Relaxed structures: K3MoO3F3

In K3MoO3F3, one O atom in 12 was replaced by S or Cl. All runs used one cell of 40 atoms, in which the atoms and the lattice relaxed.

K3MoO3F3 (R3), relaxed in HSE06:
{"group": "R3", "cell": {"a": 6.249, "c": 15.495}, "sites": [["F", "9b", 0.0505, 0.7881, 0.3501], ["K", "3a", 0, 0, 0.4954], ["K", "3a", 0, 0, 0.7643], ["K", "3a", 0, 0, 0.9991], ["Mo", "3a", 0, 0, 0.2546], ["O", "9b", 0.1194, 0.389, 0.8732]]}

K3MoO3F3 (R3), relaxed in PBEsol:
{"group": "R3", "cell": {"a": 6.197, "c": 15.331}, "sites": [["F", "9b", 0.1192, 0.7159, 0.3157], ["K", "3a", 0, 0, 0.0018], ["K", "3a", 0, 0, 0.2357], ["K", "3a", 0, 0, 0.5041], ["Mo", "3a", 0, 0, 0.7451], ["O", "9b", 0.0505, 0.4485, 0.461]]}

K3MoO3F3 (R3), relaxed in r2SCAN+rVV10:
{"group": "R3", "cell": {"a": 6.203, "c": 14.961}, "sites": [["F", "9b", 0.0508, 0.7873, 0.3513], ["K", "3a", 0, 0, 0.004], ["K", "3a", 0, 0, 0.5001], ["K", "3a", 0, 0, 0.7632], ["Mo", "3a", 0, 0, 0.253], ["O", "9b", 0.1178, 0.3835, 0.8696]]}

S substituting for O in K3MoO3F3 (R3), 1 in 12, relaxed in HSE06:
40
Lattice="6.2236 3.6484 -5.1321 -6.2666 3.5371 -5.2625 0.1185 7.3804 5.3348" pbc="T T T"
K -3.12 5.288 -7.657
O -1.091 8.307 -7.284
O -0.405 5.667 -7.209
O 1.534 7.583 -7.118
Mo -0.037 7.196 -6.462
K -6.053 3.565 -5.212
K -0.093 3.619 -5.195
K 3.093 9.041 -5.185
F -1.649 6.861 -5.1
F 0.29 8.674 -4.983
F 0.835 6.111 -4.891
K 3.05 5.26 -3.838
K -3.2 5.408 -3.67
K 0.086 10.878 -3.566
K -3.024 1.912 -2.777
K -0.39 7.186 -2.781
K 6.062 7.321 -2.606
S 2.529 7.824 -2.158
O -1.116 4.67 -2.052
O -0.364 2.061 -1.951
O 1.536 4.005 -1.917
O -3.369 7.543 -1.945
O -4.127 10.159 -1.938
O -1.481 9.51 -1.836
O 4.9 9.687 -1.582
O 2.457 10.793 -1.285
Mo -0.007 3.603 -1.224
Mo -3.024 9.063 -1.161
Mo 3.375 9.407 -0.827
K 3.114 5.467 -0.052
F -1.514 3.281 0.203
F 0.985 2.548 0.319
F 0.37 5.088 0.25
F -4.461 8.726 0.314
F -2.653 10.622 0.288
F 4.184 7.897 0.374
F -2.009 8.008 0.353
F 1.881 9.096 0.631
F 4.111 10.408 0.825
K 0.187 7.356 1.567

S substituting for O in K3MoO3F3 (R3), 1 in 12, relaxed in PBEsol:
40
Lattice="6.1718 3.6239 -5.0783 -6.1992 3.5053 -5.1945 0.117 7.3143 5.2663" pbc="T T T"
K -3.072 5.242 -7.547
O -1.094 8.26 -7.225
O -0.393 5.594 -7.14
O 1.56 7.533 -7.039
Mo -0.03 7.141 -6.385
K -5.984 3.531 -5.16
K -0.082 3.593 -5.118
K 3.074 8.974 -5.144
F -1.649 6.803 -5.043
F 0.288 8.612 -4.91
F 0.827 6.059 -4.812
K 3.027 5.207 -3.817
K -3.168 5.361 -3.627
K 0.122 10.781 -3.501
K -2.984 1.901 -2.727
K -0.399 7.125 -2.744
K 6 7.271 -2.572
S 2.502 7.751 -2.167
O -1.126 4.64 -2.057
O -0.361 2.009 -1.943
O 1.554 3.976 -1.918
O -3.326 7.452 -1.944
O -4.088 10.095 -1.935
O -1.416 9.434 -1.81
O 4.891 9.619 -1.594
O 2.416 10.733 -1.27
Mo -0.004 3.571 -1.214
Mo -2.982 8.984 -1.145
Mo 3.351 9.326 -0.824
K 3.087 5.428 -0.076
F -1.517 3.26 0.207
F 0.373 5.056 0.246
F 0.969 2.522 0.33
F -4.424 8.651 0.317
F -2.616 10.537 0.298
F 4.163 7.808 0.358
F -1.987 7.921 0.367
F 1.869 9.012 0.637
F 4.105 10.31 0.829
K 0.189 7.29 1.545

S substituting for O in K3MoO3F3 (R3), 1 in 12, relaxed in r2SCAN:
40
Lattice="6.1981 3.6414 -5.0546 -6.2076 3.5125 -5.1555 0.1169 7.3463 5.2386" pbc="T T T"
K -3.042 5.249 -7.444
O -1.075 8.27 -7.221
O -0.33 5.618 -7.131
O 1.583 7.586 -6.988
Mo -0.011 7.167 -6.37
K -5.977 3.543 -5.075
F -1.659 6.784 -5.061
K -0.087 3.612 -5.025
F 0.243 8.641 -4.88
F 0.83 6.094 -4.775
K 3.039 5.223 -3.814
K -3.171 5.375 -3.61
K 0.182 10.797 -3.45
K -2.978 1.918 -2.692
K -0.42 7.134 -2.722
K 6.038 7.314 -2.53
O -1.125 4.613 -2.091
S 2.49 7.81 -2.133
O -3.314 7.477 -1.959
O -4.105 10.107 -1.957
O -0.319 2.003 -1.939
O 1.561 4 -1.908
O -1.43 9.481 -1.805
O 4.894 9.686 -1.591
Mo 0.006 3.574 -1.225
Mo -2.995 9.014 -1.16
O 2.434 10.799 -1.217
Mo 3.371 9.387 -0.802
K -3.079 5.379 -0.047
K 3.11 5.453 -0.013
F -1.523 3.253 0.186
F 0.332 5.087 0.228
F 0.974 2.558 0.343
F -4.435 8.665 0.3
F -2.659 10.586 0.282
F 4.208 7.852 0.358
F -1.994 7.961 0.365
F 1.902 9.069 0.681
F 4.143 10.346 0.853
K 0.197 7.332 1.507

Cl substituting for O in K3MoO3F3 (R3), 1 in 12, spin-polarized, relaxed in HSE06:
40
Lattice="6.2365 3.6222 -5.148 -6.2665 3.5353 -5.2455 0.0905 7.3957 5.3641" pbc="T T T"
K -3.142 5.278 -7.693
O -0.453 5.69 -7.203
O -1.111 8.341 -7.236
O 1.511 7.577 -7.132
Mo -0.054 7.206 -6.448
K -5.994 3.559 -5.237
F -1.643 6.888 -5.057
F 0.328 8.672 -4.961
F 0.832 6.105 -4.896
K 3.059 5.31 -3.842
K -3.179 5.385 -3.672
K 0.053 10.88 -3.535
K -0.376 7.192 -2.763
Cl 2.532 7.821 -2.302
O 1.513 4.007 -1.962
O -1.131 4.696 -2.024
O -0.406 2.076 -1.933
O -3.388 7.544 -1.93
O -4.119 10.168 -1.894
O -1.479 9.487 -1.783
O 4.946 9.5 -1.52
O 2.346 10.718 -1.276
Mo -0.015 3.617 -1.224
Mo -3.031 9.052 -1.125
Mo 3.403 9.458 -0.697
K -3.141 5.42 -0.062
K 3.085 5.462 -0.068
F -1.481 3.328 0.248
F 0.418 5.11 0.231
K 0.021 10.97 0.171
F 1.018 2.558 0.29
F -4.487 8.71 0.335
F -2.668 10.594 0.344
F -2.046 7.975 0.389
F 4.09 7.84 0.456
F 1.802 9.012 0.648
F 4.138 10.549 0.811
K 0.112 7.311 1.657
K -0.049 3.68 2.547
K -2.993 9.254 2.602

Cl substituting for O in K3MoO3F3 (R3), 1 in 12, spin-polarized, relaxed in PBEsol:
40
Lattice="6.1873 3.5945 -5.096 -6.2036 3.5073 -5.1767 0.0837 7.3246 5.2922" pbc="T T T"
K -3.098 5.233 -7.596
O -1.114 8.293 -7.178
O -0.443 5.615 -7.133
O 1.536 7.525 -7.059
Mo -0.047 7.15 -6.373
K -5.935 3.528 -5.18
K -0.06 3.549 -5.116
F -1.639 6.836 -4.998
F 0.33 8.612 -4.894
F 0.827 6.052 -4.819
K 3.037 5.265 -3.81
K -3.147 5.34 -3.631
K 0.077 10.784 -3.475
K -3.047 1.852 -2.714
K -0.379 7.132 -2.724
Cl 2.508 7.756 -2.3
O 1.529 3.974 -1.967
O -1.142 4.667 -2.026
O -0.408 2.022 -1.93
O -3.358 7.449 -1.932
O -4.095 10.099 -1.894
O -1.428 9.408 -1.767
O 4.931 9.415 -1.53
O 2.304 10.647 -1.274
Mo -0.013 3.581 -1.216
Mo -3.001 8.97 -1.113
Mo 3.372 9.367 -0.699
K -3.113 5.372 -0.073
K 3.058 5.422 -0.093
F 0.423 5.071 0.227
F 1.007 2.526 0.295
F -1.48 3.303 0.253
F -4.46 8.634 0.336
F -2.639 10.504 0.349
F -2.033 7.886 0.397
F 4.064 7.757 0.452
F 1.778 8.924 0.641
F 4.117 10.451 0.813
K 0.106 7.24 1.633
K -0.041 3.642 2.524

Cl substituting for O in K3MoO3F3 (R3), 1 in 12, spin-polarized, relaxed in r2SCAN:
40
Lattice="6.2098 3.6115 -5.0711 -6.2207 3.5211 -5.1468 0.0837 7.3543 5.2625" pbc="T T T"
K -3.085 5.246 -7.492
O -1.115 8.31 -7.176
O -0.397 5.646 -7.132
O 1.542 7.587 -7.026
Mo -0.043 7.184 -6.367
K -5.924 3.545 -5.097
K -0.068 3.568 -5.028
F -1.657 6.833 -5.016
F 0.29 8.649 -4.873
F 0.822 6.093 -4.795
K 3.038 5.276 -3.823
K -3.16 5.367 -3.622
K 0.112 10.815 -3.442
K -3.054 1.882 -2.687
K -0.399 7.144 -2.706
K 6.163 7.274 -2.54
Cl 2.501 7.793 -2.279
O -1.158 4.637 -2.065
O 1.521 3.994 -1.977
O -3.33 7.475 -1.952
O -0.383 2.013 -1.923
O -4.11 10.108 -1.93
O -1.436 9.462 -1.762
O 4.949 9.469 -1.512
Mo -0.015 3.586 -1.233
O 2.334 10.716 -1.216
Mo -3.009 9.003 -1.136
Mo 3.4 9.422 -0.671
K -3.112 5.402 -0.058
K 3.06 5.443 -0.038
F -1.49 3.305 0.235
F 0.381 5.108 0.195
F 1.013 2.568 0.299
F -4.47 8.645 0.307
F -2.693 10.565 0.321
F -2.035 7.941 0.396
F 4.093 7.788 0.461
F 1.804 8.971 0.677
F 4.161 10.476 0.853
K 0.106 7.275 1.611

Cl substituting for O in K3MoO3F3 (R3), 1 in 12, spin-polarized, relaxed in r2SCAN+rVV10:
40
Lattice="6.1704 3.591 -5 -6.1696 3.5051 -5.0576 0.0735 7.3239 5.1847" pbc="T T T"
K -3.034 5.214 -7.334
O -0.36 5.618 -7.054
O -1.096 8.279 -7.096
O 1.563 7.568 -6.906
Mo -0.032 7.155 -6.276
K -5.865 3.531 -4.989
F -1.659 6.789 -4.961
K -0.07 3.553 -4.905
F 0.271 8.613 -4.779
F 0.807 6.062 -4.699
F 4.067 3.108 -4.326
K 3.017 5.247 -3.78
K -3.138 5.341 -3.573
K 0.161 10.746 -3.344
K -3.028 1.891 -2.616
K -0.41 7.092 -2.633
K 6.129 7.25 -2.46
Cl 2.469 7.746 -2.241
O -1.155 4.584 -2.085
O 1.527 3.964 -1.961
O -3.291 7.426 -1.952
O -4.079 10.054 -1.955
O -0.368 1.972 -1.894
O -1.405 9.417 -1.721
O 4.914 9.444 -1.513
Mo -0.013 3.557 -1.225
O 2.295 10.677 -1.194
Mo -2.993 8.958 -1.133
Mo 3.373 9.386 -0.659
K -3.081 5.39 -0.037
K 3.034 5.428 0.008
F -1.495 3.298 0.231
F 0.356 5.108 0.17
F 0.993 2.575 0.324
F -4.469 8.599 0.278
F -2.712 10.528 0.311
F -2.05 7.903 0.415
F 4.089 7.757 0.462
F 1.793 8.93 0.69
K 0.091 7.248 1.57
